Relaxed structures: Sr2PbSnO6

Films of Sr2PbSnO6 with (010) faces were cut to different thicknesses. Each has the bulk's composition, and bare surfaces. Indices refer to the conventional cell of the ordered crystal (P21/c). The in-plane lattice was held at the bulk's, and all atoms relaxed.

Sr2PbSnO6 (P21/c), relaxed in r2SCAN+rVV10:
{"group": "P2_1/c", "cell": {"a": 5.782, "b": 5.85, "c": 10.027, "beta": 125.14}, "sites": [["O", "4e", 0.1727, 0.5249, 0.7564], ["O", "4e", 0.257, 0.2027, 0.5433], ["O", "4e", 0.3445, 0.7149, 0.545], ["Pb", "2a", 0, 0, 0], ["Sn", "2d", 0.5, 0, 0.5], ["Sr", "4e", 0.2593, 0.5404, 0.2502]]}

The (010) surface of Sr2PbSnO6 (P21/c), 5.9 Å film, relaxed in HSE06:
20
Lattice="5.7782 0 0 -0.0107 8.1999 0 0 0 18.4524" pbc="T T F"
O 4.113 0.099 6.71
O 4.161 3.992 6.812
Sr 3.093 6.118 7.199
Sr 2.793 2.077 7.524
O 0.347 2.108 7.875
Pb 5.592 0.052 8.08
Sn 5.584 4.058 8.127
O 5.328 6.102 8.315
O 1.77 4.384 8.433
O 1.842 7.91 8.482
O 4.664 0.284 10.02
O 4.736 3.811 9.971
O 2.444 2.002 10.137
Sn 2.689 8.158 10.325
Pb 2.697 4.152 10.372
O 3.23 6.208 10.577
Sr 5.677 6.177 10.928
Sr 0.209 2.018 11.253
O 1.267 8.092 11.641
O 1.218 4.199 11.742

The (010) surface of Sr2PbSnO6 (P21/c), 5.9 Å film, relaxed in PBEsol:
20
Lattice="5.7825 0 0 -0.0107 8.2101 0 0 0 18.4524" pbc="T T F"
O 4.091 0.104 6.706
O 4.146 3.993 6.811
Sr 3.101 6.128 7.187
Sr 2.801 2.075 7.547
O 0.38 2.113 7.838
Pb 5.594 0.056 8.08
Sn 5.587 4.059 8.122
O 5.296 6.108 8.338
O 1.781 4.408 8.402
O 1.87 7.903 8.463
O 4.766 3.798 9.99
O 4.678 0.303 10.051
O 2.41 2.003 10.114
Sn 2.691 8.164 10.33
Pb 2.698 4.161 10.372
O 3.266 6.218 10.614
Sr 5.687 6.18 10.906
Sr 0.215 2.023 11.266
O 1.249 8.098 11.641
O 1.194 4.209 11.746

The (010) surface of Sr2PbSnO6 (P21/c), 5.9 Å film, relaxed in r2SCAN:
20
Lattice="5.7972 -0.0003 0 -0.0113 8.2246 0 0 0 18.4524" pbc="T T F"
O 4.111 0.102 6.696
O 4.168 4 6.808
Sr 3.092 6.136 7.2
Sr 2.809 2.08 7.542
O 0.355 2.117 7.884
Pb 5.612 0.05 8.066
Sn 5.604 4.071 8.117
O 5.343 6.117 8.306
O 1.776 4.397 8.427
O 1.862 7.937 8.481
O 4.68 0.285 10.025
O 4.766 3.824 9.971
O 2.45 2.005 10.147
Sn 2.7 8.183 10.335
Pb 2.708 4.163 10.387
O 3.248 6.229 10.568
Sr 5.702 6.192 10.91
Sr 0.199 2.024 11.252
O 1.264 8.113 11.644
O 1.207 4.215 11.756

The (010) surface of Sr2PbSnO6 (P21/c), 5.9 Å film, relaxed in r2SCAN+rVV10:
20
Lattice="5.7809 0.0002 0 -0.0104 8.1983 0 0 0 18.4524" pbc="T T F"
O 4.099 0.104 6.695
O 4.157 3.988 6.806
Sr 3.078 6.118 7.194
Sr 2.806 2.073 7.549
O 0.359 2.11 7.882
Pb 5.596 0.05 8.067
Sn 5.589 4.058 8.117
O 5.322 6.099 8.312
O 1.774 4.389 8.43
O 1.859 7.905 8.484
O 4.669 0.29 10.023
O 4.754 3.806 9.969
O 2.437 2 10.14
Sn 2.693 8.157 10.335
Pb 2.7 4.149 10.385
O 3.244 6.209 10.57
Sr 5.691 6.172 10.903
Sr 0.193 2.019 11.258
O 1.261 8.087 11.646
O 1.203 4.203 11.757

The (010) surface of Sr2PbSnO6 (P21/c), 8.8 Å film, relaxed in HSE06:
30
Lattice="5.7782 0 0 -0.0107 8.1999 0 0 0 21.3932" pbc="T T F"
O 4.073 0.106 6.715
O 4.114 3.95 6.794
Sr 3.088 6.095 7.41
O 0.589 2.124 7.624
Pb 5.739 0.078 7.832
Sr 2.996 2.063 7.857
Sn 5.711 4.023 7.897
O 5.581 6.079 7.85
O 1.753 4.383 8.797
O 1.774 7.903 8.85
O 4.701 3.775 9.643
O 4.604 0.31 9.658
Sr 0.046 6.176 10.373
O 2.445 2 10.609
Sn 2.889 0 10.697
Pb 2.884 4.1 10.697
O 3.322 6.2 10.784
Sr 5.721 2.024 11.021
O 1.163 7.89 11.735
O 1.067 4.425 11.751
O 3.994 0.297 12.543
O 4.015 3.817 12.596
O 0.186 2.121 13.543
Sn 0.057 4.177 13.496
Sr 2.772 6.137 13.536
Pb 0.029 8.122 13.561
O 5.179 6.076 13.769
Sr 2.679 2.105 13.983
O 1.654 4.25 14.599
O 1.694 8.094 14.678

The (010) surface of Sr2PbSnO6 (P21/c), 8.8 Å film, relaxed in PBEsol:
30
Lattice="5.7825 0 0 -0.0107 8.2101 0 0 0 21.3932" pbc="T T F"
O 4.021 0.119 6.719
O 4.084 3.945 6.8
Sr 3.077 6.112 7.389
O 0.637 2.129 7.587
Pb 5.738 0.088 7.805
O 5.548 6.091 7.806
Sr 3.01 2.057 7.911
Sn 5.712 4.02 7.876
O 1.747 4.436 8.782
O 1.787 7.859 8.861
O 4.727 3.748 9.645
O 4.62 0.34 9.659
Sr 0.066 6.188 10.327
O 2.391 1.999 10.577
Sn 2.891 0 10.697
Pb 2.886 4.105 10.697
O 3.38 6.211 10.816
Sr 5.705 2.022 11.066
O 1.045 4.462 11.749
O 1.151 7.87 11.734
O 3.985 0.351 12.532
O 4.025 3.774 12.611
Sn 0.06 4.19 13.518
Sr 2.762 6.153 13.482
O 0.224 2.119 13.587
Pb 0.033 8.122 13.588
O 5.135 6.081 13.806
Sr 2.695 2.098 14.004
O 1.687 4.265 14.594
O 1.75 8.091 14.674

The (010) surface of Sr2PbSnO6 (P21/c), 8.8 Å film, relaxed in r2SCAN:
30
Lattice="5.7972 -0.0003 0 -0.0113 8.2246 0 0 0 21.3932" pbc="T T F"
O 4.053 0.111 6.706
O 4.115 3.956 6.791
Sr 3.079 6.12 7.408
O 0.597 2.131 7.644
Pb 5.754 0.076 7.807
O 5.586 6.097 7.827
Sr 3.011 2.062 7.889
Sn 5.727 4.037 7.882
O 1.748 4.412 8.787
O 1.781 7.905 8.867
O 4.616 0.312 9.647
O 4.724 3.786 9.637
Sr 0.05 6.2 10.368
O 2.443 2.002 10.601
Sn 2.899 0 10.697
Pb 2.893 4.112 10.697
O 3.343 6.222 10.792
Sr 5.736 2.024 11.025
O 1.17 7.912 11.746
O 1.062 4.438 11.756
O 4.005 0.319 12.526
O 4.038 3.813 12.606
Sn 0.059 4.188 13.511
Sr 2.775 6.162 13.504
O 0.2 2.127 13.567
Pb 0.032 8.148 13.587
O 5.189 6.093 13.749
Sr 2.707 2.105 13.985
O 1.671 4.268 14.602
O 1.733 8.113 14.687

The (010) surface of Sr2PbSnO6 (P21/c), 8.8 Å film, relaxed in r2SCAN+rVV10:
30
Lattice="5.7809 0.0002 0 -0.0104 8.1983 0 0 0 21.3932" pbc="T T F"
O 4.033 0.114 6.715
O 4.096 3.943 6.801
Sr 3.064 6.103 7.425
O 0.602 2.124 7.649
Pb 5.738 0.078 7.807
O 5.579 6.08 7.825
Sr 3.008 2.055 7.912
Sn 5.711 4.024 7.883
O 1.741 4.399 8.8
O 1.774 7.88 8.877
O 4.603 0.317 9.644
O 4.711 3.772 9.637
Sr 0.053 6.18 10.365
O 2.432 1.996 10.61
Sn 2.89 0 10.697
Pb 2.885 4.099 10.697
O 3.338 6.202 10.783
Sr 5.717 2.018 11.028
O 1.167 7.882 11.749
O 1.059 4.427 11.757
O 3.996 0.318 12.516
O 4.029 3.799 12.593
Sn 0.059 4.174 13.51
Sr 2.763 6.144 13.482
O 0.192 2.118 13.568
Pb 0.032 8.121 13.586
O 5.169 6.074 13.744
Sr 2.707 2.095 13.968
O 1.675 4.255 14.592
O 1.737 8.085 14.678

The (010) surface of Sr2PbSnO6 (P21/c), 11.8 Å film, relaxed in HSE06:
40
Lattice="5.7782 0 0 -0.0107 8.1999 0 0 0 24.334" pbc="T T F"
O 4.02 0.097 6.705
O 4.046 3.961 6.822
Sr 3.038 6.104 7.441
O 0.538 2.133 7.599
Pb 5.69 0.076 7.829
Sr 2.941 2.05 7.828
Sn 5.653 4.026 7.91
O 5.541 6.076 7.876
O 1.694 4.397 8.822
O 1.721 7.901 8.862
O 4.576 0.336 9.636
O 4.684 3.792 9.671
Sr 0.027 6.161 10.442
O 2.375 2.007 10.528
Sn 2.844 0.025 10.663
Pb 2.827 4.081 10.673
O 3.274 6.205 10.739
Sr 5.703 2.034 11.056
O 1.164 7.895 11.823
O 1.108 4.442 11.925
O 4.002 0.342 12.409
O 4.059 3.795 12.511
Sr 2.809 6.134 13.278
O 0.39 2.105 13.595
Sn 5.728 4.125 13.671
Pb 5.711 8.181 13.661
O 5.259 6.107 13.806
Sr 2.922 2.061 13.892
O 1.681 4.436 14.698
O 1.789 7.892 14.663
O 4.588 0.298 15.512
O 4.615 3.801 15.472
Sn 2.759 8.125 16.424
O 2.657 1.976 16.458
Pb 2.795 4.176 16.505
Sr 0.046 6.15 16.506
O 3.422 6.233 16.735
Sr 0.154 2.004 16.893
O 1.151 8.061 17.512
O 1.126 4.197 17.629

The (010) surface of Sr2PbSnO6 (P21/c), 11.8 Å film, relaxed in PBEsol:
40
Lattice="5.7825 0 0 -0.0107 8.2101 0 0 0 24.334" pbc="T T F"
O 3.975 0.108 6.712
O 4.024 3.956 6.804
Sr 3.033 6.118 7.412
O 0.585 2.14 7.534
Pb 5.689 0.091 7.808
O 5.51 6.095 7.818
Sr 2.956 2.054 7.86
Sn 5.656 4.025 7.878
O 1.686 4.451 8.8
O 1.735 7.844 8.869
O 4.598 0.361 9.645
O 4.712 3.763 9.658
Sr 0.056 6.172 10.379
O 2.321 2 10.456
Sn 2.852 0.024 10.656
Pb 2.834 4.081 10.667
O 3.339 6.215 10.742
Sr 5.697 2.039 11.084
O 1.163 7.862 11.822
O 1.089 4.49 11.92
O 3.986 0.385 12.414
O 4.06 3.757 12.512
Sr 2.8 6.144 13.25
O 0.453 2.11 13.592
Sn 5.738 4.129 13.678
Pb 5.72 8.186 13.667
O 5.207 6.105 13.878
Sr 2.953 2.067 13.955
O 1.701 4.466 14.689
O 1.815 7.868 14.676
O 4.583 0.346 15.534
O 4.632 3.739 15.465
O 2.624 1.99 16.516
Pb 2.793 4.196 16.526
Sr 0.06 6.159 16.474
Sn 2.759 8.13 16.456
O 3.471 6.245 16.801
Sr 0.147 2.013 16.922
O 1.127 8.061 17.53
O 1.078 4.213 17.622

The (010) surface of Sr2PbSnO6 (P21/c), 11.8 Å film, relaxed in r2SCAN:
40
Lattice="5.7972 -0.0003 0 -0.0113 8.2246 0 0 0 24.334" pbc="T T F"
O 4.008 0.103 6.695
O 4.052 3.967 6.807
Sr 3.038 6.128 7.434
O 0.551 2.142 7.599
Pb 5.708 0.08 7.804
O 5.548 6.1 7.846
Sr 2.959 2.055 7.85
Sn 5.673 4.039 7.887
O 1.689 4.428 8.812
O 1.731 7.9 8.87
O 4.591 0.341 9.627
O 4.708 3.795 9.653
Sr 0.037 6.182 10.419
O 2.377 2.006 10.514
Sn 2.858 0.023 10.66
Pb 2.842 4.091 10.673
O 3.298 6.226 10.731
Sr 5.722 2.04 11.054
O 1.175 7.908 11.821
O 1.105 4.464 11.928
O 4.009 0.351 12.406
O 4.079 3.795 12.513
Sr 2.818 6.153 13.28
O 0.405 2.114 13.603
Sn 5.751 4.135 13.674
Pb 5.735 8.203 13.661
O 5.27 6.118 13.82
Sr 2.942 2.069 13.915
O 1.686 4.453 14.707
O 1.804 7.908 14.681
O 4.593 0.316 15.522
O 4.635 3.788 15.464
Sn 2.769 8.151 16.447
O 2.655 1.988 16.488
Pb 2.803 4.192 16.53
Sr 0.055 6.168 16.484
O 3.444 6.254 16.735
Sr 0.145 2.016 16.9
O 1.147 8.08 17.527
O 1.104 4.216 17.639

The (010) surface of Sr2PbSnO6 (P21/c), 11.8 Å film, relaxed in r2SCAN+rVV10:
40
Lattice="5.7809 0.0002 0 -0.0104 8.1983 0 0 0 24.334" pbc="T T F"
O 3.996 0.103 6.711
O 4.044 3.958 6.816
Sr 3.027 6.111 7.456
O 0.556 2.133 7.62
Pb 5.693 0.079 7.819
Sr 2.96 2.05 7.869
Sn 5.66 4.027 7.9
O 5.531 6.083 7.873
O 1.688 4.409 8.821
O 1.732 7.88 8.88
O 4.577 0.342 9.638
O 4.694 3.78 9.663
Sr 0.027 6.162 10.44
O 2.366 2.001 10.528
Sn 2.847 0.022 10.663
Pb 2.832 4.079 10.676
O 3.291 6.205 10.734
Sr 5.705 2.033 11.058
O 1.168 7.885 11.826
O 1.102 4.444 11.929
O 3.997 0.345 12.405
O 4.064 3.786 12.508
Sr 2.81 6.132 13.276
O 0.406 2.106 13.6
Sn 5.732 4.121 13.671
Pb 5.717 8.179 13.658
O 5.252 6.1 13.806
Sr 2.923 2.063 13.894
O 1.681 4.441 14.696
O 1.798 7.879 14.671
O 4.584 0.31 15.513
O 4.628 3.781 15.454
Sn 2.765 8.126 16.434
O 2.646 1.984 16.461
Pb 2.797 4.178 16.515
Sr 0.064 6.149 16.465
O 3.441 6.232 16.714
Sr 0.142 2.012 16.878
O 1.148 8.057 17.518
O 1.101 4.202 17.624
